Monoclinic Sn6Se5Te from first principles

This crystal was built from Pb6Se5Te (C2/m) by replacing Pb by Sn.

Our DFT code relaxed the cell in r2SCAN, with our DFT code's soft PAW datasets, plane waves to 500 eV, Gaussian smearing of 0.02 eV. That geometry also served for r2SCAN+SOC (our DFT code). A copy was also relaxed with PBEsol (our DFT code) and the machine-learned potential PET-OMAD-S.

Computing times, on virtual CPUs of a shared AMD EPYC server
Method | k-points | One run
r2SCAN (our DFT code) | 4×4×4 | 83 s on 1 CPU
r2SCAN (VASP) | 4×4×4 | not given
PBEsol (our DFT code) | 4×4×4 | 44 s on 1 CPU
r2SCAN+SOC (our DFT code) | 4×4×4 | 2.1 min on 4 CPUs
mTASK (VASP) | 4×4×4 | not given
HSE06 (our DFT code) | 2×2×2 | 68 s on 1 CPU
PET-OMAD-S | n/a | under 1 s on 1 CPU
One run is the wall time to compute the 12-atom cell from scratch, at fixed geometry with those k-points, plus any analysis of its bands, orbitals and charges, which differs between methods.

Property | r2SCAN | PBEsol | r2SCAN+SOC | PET-OMAD-S
Band gap (eV) | 0.00 | 0.00 | 0.13 | n/a
Formation energy (eV/atom) | −0.377 | −0.417 | n/a | −0.413
Volume per atom (Å³) | 28.04 | 27.06 | n/a | 27.10
Bulk modulus (GPa) | n/a | 54 | n/a | 49
Shear modulus (GPa) | n/a | 31 | n/a | 22
Debye temperature from elasticity (K) | n/a | 243 | n/a | 208
Highest TO phonon at Γ (cm⁻¹) | 134 | 134 | n/a | 133

It has no band gap in r2SCAN. Local-orbital BLYP in the program SIESTA disagrees on the volume per atom, giving 31.30 Å³.

The polar vibrations of monochalcogenides of Ge, Sn or Pb are sensitive to the pseudopotential, the basis and, with a narrow gap or none, the k-mesh. Under one functional, two programs can differ on them by tens of cm⁻¹, and even on whether the cell is stable, so a difference between methods needn't come from the functional. At 0 K, r2SCAN finds it unstable, with imaginary vibration at the zone centre (down to 56i cm⁻¹), though PBEsol finds no imaginary vibration at the zone centre.

The crystal is monoclinic (C2/m). Its primitive cell in POSCAR format:
Sn6Se5Te
1.0
3.7134 -6.4638 -0.005
3.7134 6.4638 -0.005
-2.494 0 7.0133
Se Te Sn
5 1 6
Direct
0.5 0.5 0.5
0.6698 0.3302 0
0.3302 0.6698 0
0.8398 0.1602 0.5
0.1602 0.8398 0.5
0 0 0
0.2556 0.2556 0.7394
0.7444 0.7444 0.2606
0.9153 0.5715 0.7471
0.0847 0.4285 0.2529
0.4285 0.0847 0.2529
0.5715 0.9153 0.7471

Sn has 5 Se at 2.94 to 3.08 and 1 Te at 3.11 to 3.14 Å.